Relaxed structures: Ba2ScP2

One point defect at a time was put into Ba2ScP2: P vacancy; Ba vacancy; N interstitial. The perfect cell has 30 atoms. Its lattice was held, and the atoms relaxed.

A neutral P vacancy in Ba2ScP2 (C2/c), 30-atom cell, relaxed in r2SCAN:
29
Lattice="3.5491 6.5319 -3.2897 3.5491 -6.5319 -3.2897 -7.0995 0 -13.16" pbc="T T T"
Sc -0.011 -0.016 -18.094
P -1.477 -1.382 -16.439
Ba -2.373 1.93 -16.415
Sc 0 0 -14.798
P -2.12 -5.142 -13.18
P -5.62 -1.377 -13.154
P -1.443 1.399 -13.151
Ba -4.708 1.932 -13.158
Ba -2.382 -1.886 -13.14
P 1.489 -1.32 -13.124
Ba -1.144 4.622 -13.122
Sc 0.046 0.075 -11.491
Ba -1.157 -4.568 -9.992
Ba 2.409 -2.003 -9.899
P -1.433 -1.324 -9.904
Ba -2.45 1.964 -9.886
Ba 1.183 4.584 -9.875
Sc -0.005 0.026 -8.239
Ba 1.154 -4.649 -6.604
Ba 4.68 -1.933 -6.588
P 1.445 -1.395 -6.621
P -1.49 1.344 -6.57
P 5.611 1.355 -6.584
Ba 2.386 1.911 -6.479
P 2.093 5.121 -6.549
Sc -0.018 -0.04 -4.941
Ba 2.377 -1.957 -3.295
P 1.455 1.357 -3.293
Sc 0.001 -0.012 -1.638

A neutral P vacancy in Ba2ScP2 (C2/c), 30-atom cell, relaxed in PBEsol:
29
Lattice="3.5014 6.4335 -3.2424 3.5014 -6.4335 -3.2424 -7.0035 0 -12.9704" pbc="T T T"
Sc -0.014 -0.008 -17.835
P -1.47 -1.364 -16.196
Ba -2.337 1.903 -16.177
Sc 0.007 0 -14.58
P -2.074 -5.052 -12.989
Ba -2.353 -1.856 -12.957
P -5.533 -1.359 -12.965
Ba -4.641 1.903 -12.971
P 1.499 -1.315 -12.931
P -1.425 1.39 -12.943
Ba -1.134 4.562 -12.945
Sc 0.047 0.052 -11.328
Ba -1.141 -4.501 -9.852
P -1.433 -1.317 -9.759
Ba 2.374 -1.973 -9.742
Ba -2.42 1.929 -9.747
Ba 1.172 4.51 -9.733
Sc -0.006 0.015 -8.117
Ba 1.13 -4.579 -6.505
Ba 4.625 -1.905 -6.487
P 1.446 -1.381 -6.529
P -1.486 1.334 -6.491
P 5.514 1.345 -6.494
P 2.04 5.041 -6.468
Ba 2.356 1.884 -6.378
Sc -0.017 -0.033 -4.873
Ba 2.347 -1.923 -3.247
P 1.453 1.344 -3.248
Sc -0.004 -0.01 -1.618

A neutral Ba vacancy in Ba2ScP2 (C2/c), 30-atom cell, relaxed in r2SCAN:
29
Lattice="3.5491 6.5319 -3.2897 3.5491 -6.5319 -3.2897 -7.0995 0 -13.16" pbc="T T T"
Sc -0.132 -0.12 -18.121
Ba -2.409 2.024 -16.429
P -1.375 -1.398 -16.264
Sc 0.03 0.089 -14.754
P -2.173 -5.142 -13.246
Ba -2.408 -1.899 -13.153
Ba -4.813 1.904 -13.238
P -5.584 -1.386 -13.104
P 1.484 -1.316 -13.126
P -1.483 1.422 -13.118
Ba -1.189 4.647 -13.128
Sc 0.023 0.038 -11.481
P -1.52 -1.302 -9.885
Ba -2.487 1.995 -9.886
Ba 1.134 4.587 -9.885
Ba -1.136 -4.535 -9.832
P 1.542 1.366 -9.83
Ba 2.564 -1.884 -9.638
Sc -0.075 0.075 -8.244
P 2.115 5.035 -6.729
Ba 1.262 -4.566 -6.582
P 1.319 -1.361 -6.644
P -1.491 1.441 -6.562
P 5.702 1.395 -6.63
Ba 2.478 1.861 -6.527
Sc -0.054 -0.027 -4.964
Ba 2.64 -1.897 -3.653
P 1.415 1.162 -3.237
Sc -0.105 -0.281 -1.619

A neutral Ba vacancy in Ba2ScP2 (C2/c), 30-atom cell, relaxed in PBEsol:
29
Lattice="3.5014 6.4335 -3.2424 3.5014 -6.4335 -3.2424 -7.0035 0 -12.9704" pbc="T T T"
Sc -0.133 -0.13 -17.858
Ba -2.377 1.985 -16.188
P -1.368 -1.394 -16.02
Sc 0.032 0.088 -14.538
P -2.134 -5.063 -13.065
Ba -2.369 -1.874 -12.954
Ba -4.747 1.872 -13.046
P -5.492 -1.372 -12.924
P 1.479 -1.306 -12.931
P -1.483 1.407 -12.929
Ba -1.171 4.575 -12.938
Sc 0.023 0.045 -11.315
Ba 1.122 4.519 -9.754
Ba -1.119 -4.468 -9.694
P -1.508 -1.29 -9.743
P 1.548 1.355 -9.691
Ba -2.462 1.962 -9.744
Ba 2.523 -1.853 -9.524
Sc -0.066 0.081 -8.129
P 2.08 4.942 -6.643
Ba 1.25 -4.489 -6.49
P 1.329 -1.342 -6.55
P -1.487 1.429 -6.476
P 5.615 1.386 -6.527
Ba 2.45 1.827 -6.432
Sc -0.053 -0.02 -4.897
Ba 2.586 -1.863 -3.566
P 1.396 1.168 -3.183
Sc -0.115 -0.277 -1.595

A neutral N interstitial in Ba2ScP2 (C2/c), 30-atom cell, relaxed in r2SCAN:
31
Lattice="3.5491 6.5319 -3.2897 3.5491 -6.5319 -3.2897 -7.0995 0 -13.16" pbc="T T T"
Sc -0.102 -0.002 -18.087
P -1.56 -1.375 -16.427
Ba -2.46 1.945 -16.432
Sc -0.135 0.023 -14.772
P -5.728 -1.383 -13.151
P -1.619 1.415 -13.166
Ba -4.885 1.943 -13.198
Ba -1.282 4.639 -13.181
P -2.255 -5.116 -13.133
Ba -2.511 -1.881 -13.14
P 1.34 -1.295 -13.109
Sc -0.132 0.189 -11.414
Ba -1.156 -4.651 -9.929
P -1.562 -1.4 -9.862
P 1.741 1.26 -9.866
N 0.001 1.638 -9.857
Ba -2.585 2.041 -9.94
Ba 1.044 4.346 -9.877
Ba 2.35 -1.935 -9.846
Sc -0.149 0.186 -8.313
Ba 4.667 -1.935 -6.577
P 1.384 -1.31 -6.647
P 5.606 1.4 -6.588
P 2.019 5.092 -6.602
Ba 1.244 -4.527 -6.549
P -1.589 1.365 -6.539
Ba 2.429 1.869 -6.504
Sc -0.109 -0.042 -4.973
Ba 2.316 -1.898 -3.298
P 1.357 1.362 -3.325
Sc -0.087 -0.034 -1.66

A neutral N interstitial in Ba2ScP2 (C2/c), 30-atom cell, relaxed in PBEsol:
31
Lattice="3.5014 6.4335 -3.2424 3.5014 -6.4335 -3.2424 -7.0035 0 -12.9704" pbc="T T T"
Sc -0.101 -0.009 -17.824
P -1.555 -1.364 -16.189
Ba -2.432 1.909 -16.196
Sc -0.135 0.021 -14.557
Ba -2.481 -1.852 -12.953
P -5.637 -1.373 -12.961
P -1.622 1.399 -12.979
Ba -4.821 1.911 -13.007
Ba -1.258 4.568 -12.985
P -2.217 -5.031 -12.945
P 1.34 -1.282 -12.916
Sc -0.128 0.188 -11.259
Ba -1.145 -4.576 -9.784
Ba -2.553 2.008 -9.797
Ba 2.316 -1.914 -9.709
P -1.55 -1.379 -9.721
P 1.739 1.243 -9.723
N 0.008 1.641 -9.717
Ba 1.035 4.286 -9.735
Sc -0.143 0.187 -8.188
P 1.381 -1.297 -6.559
Ba 1.234 -4.458 -6.453
Ba 4.599 -1.905 -6.482
P 5.523 1.387 -6.492
P 1.978 5.005 -6.506
P -1.587 1.349 -6.441
Ba 2.4 1.838 -6.413
Sc -0.107 -0.043 -4.902
Ba 2.284 -1.868 -3.253
P 1.351 1.349 -3.277
Sc -0.086 -0.038 -1.636
